Trigonal Mn4CoTe6 from first principles

This crystal was built from Co5Te6 (R-3) by replacing 80% of the Co by Mn in an ordered pattern.

Method
The geometry is from PBEsol (420 eV cutoff) under symmetry constraints. Values from the hybrid HSE06, the machine-learned potential PET-OMat-S and r2SCAN follow a separate relaxation.

Computing times, on virtual CPUs of a shared AMD EPYC server
Method | k-points | One run
PBEsol | 6×6×6 | 2.2 min on 1 CPU
r2SCAN | 6×6×6 | 90 s on 2 CPUs
HSE06 | 6×6×6 | 89 s on 16 CPUs
PET-OMat-S | n/a | under 1 s on 1 CPU
PBEsol+DMFT (w2dynamics) | 6×6×6 | not given
One run is the wall time to compute the 11-atom cell from scratch, at fixed geometry with those k-points, plus any analysis of its bands, orbitals and charges, which differs between methods. DMFT's k-points and times are for primitive cells, which can have fewer atoms, and one run covers its bands and all the iterations of its loop.

The formation energy's elemental references include antiferromagnetic fcc Mn. HSE06 tends to make a metal's bands too wide and its moments too large, so a GGA is often nearer to measurement. The density of states is a broadened average over interpolated bands, and can be 20% or more from the value at the Fermi level itself. Bulk Mn4CoTe6 was computed with parallel spins. At its relaxed geometry under PBEsol, the lower of two antiparallel starts ends about 35 meV per magnetic atom higher, and no other order was tried.

Properties
Property | PBEsol | HSE06 | PET-OMat-S | r2SCAN
Formation energy (eV/atom) | −0.081 | n/a | −0.151 | n/a
Spin moment per atom (μB) | 1.02 | 1.73 | n/a | 1.73
Volume per atom (Å³) | 20.24 | n/a | 23.01 | n/a
Bulk modulus (GPa) | 52 | n/a | 34 | n/a
Density of states within 0.4 eV of E_F (states/eV per atom) | 0.90 | 0.31 | n/a | 0.37
Shear modulus (GPa) | 35 | n/a | 23 | n/a

It has no band gap in PBEsol. It has none in HSE06 either. Dynamical mean-field theory (PBEsol+DMFT in w2dynamics; U = 7.3 eV and J = 0.88 eV on Co d; U = 6 eV and J = 0.76 eV on Mn d; a static U of 2 eV on Te p) describes the paramagnet at 600 K. Such results depend on U and J, and some true Mott insulators stay metals. The paramagnet is a bad metal, in which d electrons of Mn scatter too strongly to form quasiparticles, so it has no mass enhancement. It has unscreened d moments of up to 3.3 μB.

Stability
At 0 K, PBEsol finds no imaginary vibration at the zone centre. Its PBEsol energy of mixing from Co5Te6 and Mn5Te6 in the R-3 structure is +16 meV/atom.

Structure
{"space_group": "R-3 (No. 148, hexagonal axes)", "abc_angstrom": [6.839, 6.839, 16.486], "angles": [90, 90, 120], "sites": [["Co", "3a", 0, 0, 0], ["Mn", "6c", 0, 0, 0.1701], ["Mn", "6c", 0, 0, 0.3287], ["Te", "18f", 0.0097, 0.3334, 0.0797]]}